Relaxed structures: RbAuC2

Films of RbAuC2 with (110) faces were cut to different thicknesses. Each has the bulk's composition, and bare surfaces. The in-plane lattice was held at the bulk's, and all atoms relaxed.

The (110) surface of RbAuC2 (P4/mmm), 6.3 Å film, relaxed in HSE06:
8
Lattice="5.2052 0 0 0 6.4463 0 0 0 16.152" pbc="T T F"
C 0.618 0 6.471
Au 2.603 0 6.478
C 4.587 0 6.471
Rb 0 3.223 6.55
Rb 0 0 9.602
C 0.618 3.223 9.681
Au 2.603 3.223 9.674
C 4.587 3.223 9.681

The (110) surface of RbAuC2 (P4/mmm), 6.3 Å film, relaxed in PBEsol:
8
Lattice="5.1785 0 0 0 6.3038 0 0 0 16.152" pbc="T T F"
C 0.624 0 6.537
C 4.555 0 6.537
Au 2.589 0 6.556
Rb 0 3.152 6.551
Rb 0 0 9.601
C 0.624 3.152 9.615
Au 2.589 3.152 9.596
C 4.555 3.152 9.615

The (110) surface of RbAuC2 (P4/mmm), 6.3 Å film, relaxed in r2SCAN:
8
Lattice="5.1923 0 0 0 6.3537 0 0 0 16.152" pbc="T T F"
C 0.62 0 6.542
C 4.572 0 6.542
Rb 0 3.177 6.515
Au 2.596 0 6.563
Rb 0 0 9.637
C 0.62 3.177 9.61
Au 2.596 3.177 9.589
C 4.572 3.177 9.61

The (110) surface of RbAuC2 (P4/mmm), 9.5 Å film, relaxed in HSE06:
12
Lattice="5.2052 0 0 0 6.4463 0 0 0 19.3039" pbc="T T F"
C 0.618 0 6.443
Au 2.603 0 6.449
C 4.587 0 6.443
Rb 0 3.223 6.494
Rb 0 0 9.652
C 0.618 3.223 9.652
Au 2.603 3.223 9.652
C 4.588 3.223 9.652
Rb 0 3.223 12.81
C 0.618 0 12.861
Au 2.603 0 12.855
C 4.587 0 12.861

The (110) surface of RbAuC2 (P4/mmm), 9.5 Å film, relaxed in PBEsol:
12
Lattice="5.1785 0 0 0 6.3038 0 0 0 19.3039" pbc="T T F"
C 0.624 0 6.522
Au 2.589 0 6.539
C 4.554 0 6.522
Rb 0 3.152 6.553
Rb 0 0 9.652
C 0.624 3.152 9.652
Au 2.589 3.152 9.652
C 4.555 3.152 9.652
C 0.624 0 12.781
Au 2.589 0 12.765
C 4.554 0 12.781
Rb 0 3.152 12.751

The (110) surface of RbAuC2 (P4/mmm), 9.5 Å film, relaxed in r2SCAN:
12
Lattice="5.1923 0 0 0 6.3537 0 0 0 19.3039" pbc="T T F"
C 0.62 0 6.502
Au 2.596 0 6.521
C 4.572 0 6.502
Rb 0 3.177 6.516
Rb 0 0 9.652
C 0.62 3.177 9.652
Au 2.596 3.177 9.652
C 4.573 3.177 9.652
C 0.62 0 12.802
Au 2.596 0 12.783
C 4.572 0 12.802
Rb 0 3.177 12.788

The (110) surface of RbAuC2 (P4/mmm), 12.6 Å film, relaxed in HSE06:
16
Lattice="5.2052 0 0 0 6.4463 0 0 0 22.4559" pbc="T T F"
C 0.618 0 6.404
Au 2.603 0 6.41
C 4.587 0 6.404
Rb 0 3.223 6.465
Rb 0 0 9.598
C 0.618 3.223 9.62
Au 2.603 3.223 9.618
C 4.588 3.223 9.62
C 0.618 0 12.836
Au 2.603 0 12.837
C 4.588 0 12.836
Rb 0 3.223 12.858
Rb 0 0 15.991
Au 2.603 3.223 16.046
C 0.618 3.223 16.052
C 4.587 3.223 16.052

The (110) surface of RbAuC2 (P4/mmm), 12.6 Å film, relaxed in PBEsol:
16
Lattice="5.1785 0 0 0 6.3038 0 0 0 22.4559" pbc="T T F"
C 0.624 0 6.527
Au 2.589 0 6.544
C 4.555 0 6.527
Rb 0 3.152 6.549
Rb 0 0 9.648
C 0.624 3.152 9.64
Au 2.589 3.152 9.637
C 4.555 3.152 9.64
C 0.624 0 12.816
Au 2.589 0 12.819
C 4.555 0 12.816
Rb 0 3.152 12.808
Rb 0 0 15.906
C 0.624 3.152 15.928
Au 2.589 3.152 15.912
C 4.555 3.152 15.928

The (110) surface of RbAuC2 (P4/mmm), 12.6 Å film, relaxed in r2SCAN:
16
Lattice="5.1923 0 0 0 6.3537 0 0 0 22.4559" pbc="T T F"
C 0.62 0 6.501
Au 2.596 0 6.521
C 4.572 0 6.501
Rb 0 3.177 6.495
Rb 0 0 9.646
C 0.62 3.177 9.62
Au 2.596 3.177 9.618
C 4.573 3.177 9.62
C 0.62 0 12.836
Au 2.596 0 12.838
C 4.573 0 12.836
Rb 0 3.177 12.81
Au 2.596 3.177 15.935
Rb 0 0 15.961
C 0.62 3.177 15.955
C 4.572 3.177 15.955

The (110) surface of RbAuC2 (P4/mmm), 15.8 Å film, relaxed in HSE06:
20
Lattice="5.2052 0 0 0 6.4463 0 0 0 25.6079" pbc="T T F"
C 0.618 0 6.37
Au 2.603 0 6.376
C 4.587 0 6.37
Rb 0 3.223 6.426
Rb 0 0 9.568
C 0.618 3.223 9.581
Au 2.603 3.223 9.58
C 4.588 3.223 9.581
C 0.618 0 12.804
Au 2.603 0 12.804
C 4.588 0 12.804
Rb 0 3.223 12.804
Rb 0 0 16.04
C 0.618 3.223 16.027
Au 2.603 3.223 16.028
C 4.588 3.223 16.027
C 0.618 0 19.238
Au 2.603 0 19.232
C 4.587 0 19.238
Rb 0 3.223 19.182

The (110) surface of RbAuC2 (P4/mmm), 15.8 Å film, relaxed in PBEsol:
20
Lattice="5.1785 0 0 0 6.3038 0 0 0 25.6079" pbc="T T F"
C 0.624 0 6.525
Au 2.589 0 6.542
C 4.555 0 6.525
Rb 0 3.152 6.552
Rb 0 0 9.646
C 0.624 3.152 9.645
Au 2.589 3.152 9.643
C 4.555 3.152 9.645
C 0.624 0 12.804
Au 2.589 0 12.804
C 4.555 0 12.804
Rb 0 3.152 12.804
Rb 0 0 15.961
C 0.624 3.152 15.962
Au 2.589 3.152 15.965
C 4.555 3.152 15.962
C 0.624 0 19.083
Au 2.589 0 19.066
C 4.555 0 19.083
Rb 0 3.152 19.055

The (110) surface of RbAuC2 (P4/mmm), 15.8 Å film, relaxed in r2SCAN:
20
Lattice="5.1923 0 0 0 6.3537 0 0 0 25.6079" pbc="T T F"
C 0.62 0 6.482
Au 2.596 0 6.502
C 4.572 0 6.482
Rb 0 3.177 6.488
Rb 0 0 9.627
C 0.62 3.177 9.618
Au 2.596 3.177 9.616
C 4.573 3.177 9.618
C 0.62 0 12.804
Au 2.596 0 12.804
C 4.573 0 12.804
Rb 0 3.177 12.804
Rb 0 0 15.981
C 0.62 3.177 15.99
Au 2.596 3.177 15.992
C 4.573 3.177 15.99
C 0.62 0 19.126
Au 2.596 0 19.106
C 4.572 0 19.126
Rb 0 3.177 19.119
